Relaxed structures: Li2Si

The amount of Ag in Li2Si was varied, by putting it in place of one Li atom (13-fold site) in cells of 24 and 6 atoms. In each cell the atoms and the lattice relaxed.

Ag substituting for Li (13-fold site) in Li2Si (R-3m), 6.25% Ag, relaxed in r2SCAN (VASP):
{"group": "R3m", "cell": {"a": 8.699, "c": 18.479}, "sites": [["Ag", "3a", 0, 0, 0.9138], ["Li", "3a", 0, 0, 0.1413], ["Li", "3a", 0, 0, 0.2932], ["Li", "3a", 0, 0, 0.7155], ["Li", "9b", 0.0112, 0.5056, 0.7005], ["Li", "9b", 0.0233, 0.5117, 0.2938], ["Li", "9b", 0.1681, 0.3362, 0.1824], ["Li", "9b", 0.1761, 0.3523, 0.4786], ["Si", "3a", 0, 0, 0.4361], ["Si", "3a", 0, 0, 0.5579], ["Si", "9b", 0.0014, 0.5007, 0.5572], ["Si", "9b", 0.1711, 0.3422, 0.7682]]}

Ag substituting for Li (13-fold site) in Li2Si (R-3m), 6.25% Ag, relaxed in PBEsol (VASP):
{"group": "R3m", "cell": {"a": 8.633, "c": 18.374}, "sites": [["Ag", "3a", 0, 0, 0.9117], ["Li", "3a", 0, 0, 0.1422], ["Li", "3a", 0, 0, 0.2932], ["Li", "3a", 0, 0, 0.714], ["Li", "9b", 0.0097, 0.5049, 0.7005], ["Li", "9b", 0.0206, 0.5103, 0.2937], ["Li", "9b", 0.1681, 0.3362, 0.1832], ["Li", "9b", 0.1761, 0.3522, 0.4786], ["Si", "3a", 0, 0, 0.4358], ["Si", "3a", 0, 0, 0.559], ["Si", "9b", 0.0006, 0.5003, 0.5579], ["Si", "9b", 0.1713, 0.3426, 0.7675]]}

Ag substituting for Li (13-fold site) in Li2Si (R-3m), 25% Ag, relaxed in r2SCAN (VASP):
6
Lattice="2.1724 -3.7628 0 -4.3449 0 0 0 2.5085 -6.1607" pbc="T T T"
Ag -2.172 1.254 -5.664
Si -2.172 -1.254 -5.015
Li 0 0 -3.813
Li -2.172 -1.254 -2.334
Si 0 0 -1.179
Li 0 -2.509 -0.477

Ag substituting for Li (13-fold site) in Li2Si (R-3m), 25% Ag, relaxed in PBEsol (VASP):
6
Lattice="2.1512 -3.726 0 -4.3024 0 0 0 2.484 -6.1356" pbc="T T T"
Ag -2.151 1.242 -5.668
Si -2.151 -1.242 -4.972
Li 0 0 -3.807
Li -2.151 -1.242 -2.314
Si 0 0 -1.177
Li 0 -2.484 -0.468
